Computed properties of DySnPBr (R3m)

DySnPBr was modelled from LuSnPBr (R3m; itself made from LuS by substitution) by replacing Lu by Dy.

Structure relaxed by rVV10 in a DFT program. Also run on that structure: r2SCAN+rVV10.

Computing times, on virtual CPUs of a shared Intel Xeon (Granite Rapids) server
Method | k-points | One run
rVV10 | 10×10×10 | 2.1 min on 4 CPUs
r2SCAN+rVV10 | 10×10×10 | 5.3 min on 2 CPUs
One run is the wall time to compute the 4-atom cell from scratch, at fixed geometry with those k-points, plus any analysis of its bands, orbitals and charges, which differs between methods.

A machine-learned potential finds that this structure, once disturbed, distorts and gains at least 21 meV per atom. The density of states is a broadened average over interpolated bands, and can be 20% or more from the value at the Fermi level itself. The orbitals' densities at the program's own Fermi level add up to more than the rVV10 density of states. Two such values in three are over 10% too low, and some by half. The formation energy's elemental references include the Br2 molecule and orthorhombic P. rVV10: Without U the 4f levels lie too near the Fermi level. r2SCAN+rVV10: Without U the 4f levels lie too near the Fermi level. The Fermi velocity is from interpolated bands, which at times puts it 10 to 20% too low. Bulk DySnPBr was computed with parallel spins. At its relaxed geometry under rVV10, the lower of two antiparallel starts ends within 15 meV per magnetic atom, so the true order is left open. The geometry comes from the rVV10 functional, which tends to make lattice constants too large, by up to about 3%.

Formation energy (eV/atom): rVV10 gives −1.168
Spin moment per atom (μB): rVV10 gives 1.06, r2SCAN+rVV10 gives 1.06
Volume per atom (Å³): rVV10 gives 29.02
Density of states at E_F (states/eV per atom): rVV10 gives 1.06, r2SCAN+rVV10 gives 0.93
Mean Fermi velocity (10⁵ m/s): rVV10 gives 1.2, r2SCAN+rVV10 gives 1.3

It has no band gap in rVV10, and the states at the Fermi level are mainly Dy f.

Trigonal, R3m (No. 160, hexagonal axes), with a = 4.120 Å, c = 23.696 Å
P 3a (0, 0, 0.2464)
Br 3a (0, 0, 0.7687)
Sn 3a (0, 0, 0.9729)
Dy 3a (0, 0, 0.5119)